Relaxed structures: ZnCd4Se2Te3

In ZnCd4Se2Te3, a fraction x of the Se atoms was replaced by S. Every composition used one cell of 10 atoms with 2 of these sites, and the atoms and the lattice relaxed.

ZnCd4Se2Te3 (Cm), relaxed in HSE06 (VASP):
{"group": "Cm", "cell": {"a": 23.304, "b": 4.446, "c": 6.263, "beta": 105.42}, "sites": [["Cd", "2a", 0.0025, 0.5, 0.9885], ["Cd", "2a", 0.1095, 0, 0.5923], ["Cd", "2a", 0.2901, 0, 0.8081], ["Cd", "2a", 0.3917, 0.5, 0.3798], ["Se", "2a", 0.2039, 0, 0.4255], ["Se", "2a", 0.2912, 0.5, 0.0523], ["Te", "2a", 0.0004, 0, 0.259], ["Te", "2a", 0.1109, 0.5, 0.8699], ["Te", "2a", 0.3941, 0, 0.6551], ["Zn", "2a", 0.2058, 0.5, 0.2196]]}

ZnCd4SeSTe3 (Cm), relaxed in PBEsol (VASP):
{"group": "Cm", "cell": {"a": 22.983, "b": 4.353, "c": 6.113, "beta": 105.28}, "sites": [["Cd", "2a", 0.0022, 0.5, 0.9816], ["Cd", "2a", 0.1138, 0, 0.5906], ["Cd", "2a", 0.286, 0, 0.7997], ["Cd", "2a", 0.3919, 0.5, 0.3732], ["S", "2a", 0.2041, 0, 0.4234], ["Se", "2a", 0.289, 0.5, 0.0529], ["Te", "2a", 0.0024, 0, 0.2633], ["Te", "2a", 0.1127, 0.5, 0.8746], ["Te", "2a", 0.3922, 0, 0.6549], ["Zn", "2a", 0.2056, 0.5, 0.2357]]}

ZnCd4SeSTe3 (Cm), relaxed in r2SCAN (VASP):
{"group": "Cm", "cell": {"a": 23.231, "b": 4.391, "c": 6.155, "beta": 105.2}, "sites": [["Cd", "2a", 0.0022, 0.5, 0.982], ["Cd", "2a", 0.1139, 0, 0.5899], ["Cd", "2a", 0.2859, 0, 0.7996], ["Cd", "2a", 0.3918, 0.5, 0.3737], ["S", "2a", 0.2042, 0, 0.4231], ["Se", "2a", 0.2891, 0.5, 0.0535], ["Te", "2a", 0.0023, 0, 0.264], ["Te", "2a", 0.1127, 0.5, 0.8749], ["Te", "2a", 0.3922, 0, 0.6559], ["Zn", "2a", 0.2057, 0.5, 0.2334]]}

ZnCd4S2Te3 (Cm), relaxed in PBEsol (VASP):
{"group": "Cm", "cell": {"a": 22.809, "b": 4.315, "c": 6.037, "beta": 105.08}, "sites": [["Cd", "2a", 0.0026, 0.5, 0.9775], ["Cd", "2a", 0.1138, 0, 0.5838], ["Cd", "2a", 0.2859, 0, 0.8168], ["Cd", "2a", 0.3874, 0.5, 0.3647], ["S", "2a", 0.2068, 0, 0.4263], ["S", "2a", 0.2884, 0.5, 0.0522], ["Te", "2a", 0.0004, 0, 0.263], ["Te", "2a", 0.1144, 0.5, 0.8755], ["Te", "2a", 0.3907, 0, 0.6556], ["Zn", "2a", 0.2095, 0.5, 0.2345]]}

ZnCd4S2Te3 (Cm), relaxed in r2SCAN (VASP):
{"group": "Cm", "cell": {"a": 23.05, "b": 4.356, "c": 6.078, "beta": 104.96}, "sites": [["Cd", "2a", 0.0027, 0.5, 0.9767], ["Cd", "2a", 0.1136, 0, 0.583], ["Cd", "2a", 0.2857, 0, 0.8168], ["Cd", "2a", 0.3874, 0.5, 0.3651], ["S", "2a", 0.2068, 0, 0.4263], ["S", "2a", 0.2884, 0.5, 0.0533], ["Te", "2a", 0.0004, 0, 0.2628], ["Te", "2a", 0.1147, 0.5, 0.876], ["Te", "2a", 0.3906, 0, 0.6562], ["Zn", "2a", 0.2097, 0.5, 0.2339]]}
